Relaxed structures: Ca4As2O

In Ca4As2O, every As atom was replaced by P or Bi. Each began in the structure of Ca4As2O, and the atoms and the lattice relaxed within its symmetry.

Ca4As2O (I4/mmm), relaxed in PBEsol (GPAW):
{"group": "I4/mmm", "cell": {"a": 4.511, "c": 15.289}, "sites": [["As", "4e", 0, 0, 0.137], ["Ca", "4c", 0, 0.5, 0], ["Ca", "4e", 0, 0, 0.3288], ["O", "2b", 0, 0, 0.5]]}

Ca4As2O (I4/mmm), relaxed in r2SCAN+D3(BJ) (VASP):
{"group": "I4/mmm", "cell": {"a": 4.521, "c": 15.305}, "sites": [["As", "4e", 0, 0, 0.1371], ["Ca", "4c", 0, 0.5, 0], ["Ca", "4e", 0, 0, 0.3286], ["O", "2b", 0, 0, 0.5]]}

Ca4As2O (I4/mmm), relaxed in LDA (CP2K):
{"group": "I4/mmm", "cell": {"a": 4.466, "c": 15.125}, "sites": [["As", "4e", 0, 0, 0.1369], ["Ca", "4c", 0, 0.5, 0], ["Ca", "4e", 0, 0, 0.3284], ["O", "2b", 0, 0, 0.5]]}

Ca4P2O (I4/mmm), relaxed in r2SCAN+D3(BJ) (VASP):
{"group": "I4/mmm", "cell": {"a": 4.473, "c": 14.962}, "sites": [["Ca", "4c", 0, 0.5, 0], ["Ca", "4e", 0, 0, 0.3268], ["O", "2b", 0, 0, 0.5], ["P", "4e", 0, 0, 0.1362]]}

Ca4P2O (I4/mmm), relaxed in LDA (CP2K):
{"group": "I4/mmm", "cell": {"a": 4.426, "c": 14.808}, "sites": [["Ca", "4c", 0, 0.5, 0], ["Ca", "4e", 0, 0, 0.3266], ["O", "2b", 0, 0, 0.5], ["P", "4e", 0, 0, 0.1359]]}

Ca4P2O (I4/mmm), held on the lattice of Ca4As2O, relaxed in r2SCAN (VASP):
{"group": "I4/mmm", "cell": {"a": 4.547, "c": 15.403}, "sites": [["Ca", "4c", 0, 0.5, 0], ["Ca", "4e", 0, 0, 0.3266], ["O", "2b", 0, 0, 0.5], ["P", "4e", 0, 0, 0.1358]]}

Ca4P2O (I4/mmm), held on the lattice of Ca4As2O, relaxed in PBEsol (GPAW):
{"group": "I4/mmm", "cell": {"a": 4.511, "c": 15.289}, "sites": [["Ca", "4c", 0, 0.5, 0], ["Ca", "4e", 0, 0, 0.3265], ["O", "2b", 0, 0, 0.5], ["P", "4e", 0, 0, 0.1358]]}

Ca4P2O (I4/mmm), held on the lattice of Ca4As2O, relaxed in r2SCAN+D3(BJ) (VASP):
{"group": "I4/mmm", "cell": {"a": 4.521, "c": 15.305}, "sites": [["Ca", "4c", 0, 0.5, 0], ["Ca", "4e", 0, 0, 0.3267], ["O", "2b", 0, 0, 0.5], ["P", "4e", 0, 0, 0.136]]}

Ca4P2O (I4/mmm), held on the lattice of Ca4As2O, relaxed in LDA (CP2K):
{"group": "I4/mmm", "cell": {"a": 4.466, "c": 15.125}, "sites": [["Ca", "4c", 0, 0.5, 0], ["Ca", "4e", 0, 0, 0.3264], ["O", "2b", 0, 0, 0.5], ["P", "4e", 0, 0, 0.1357]]}
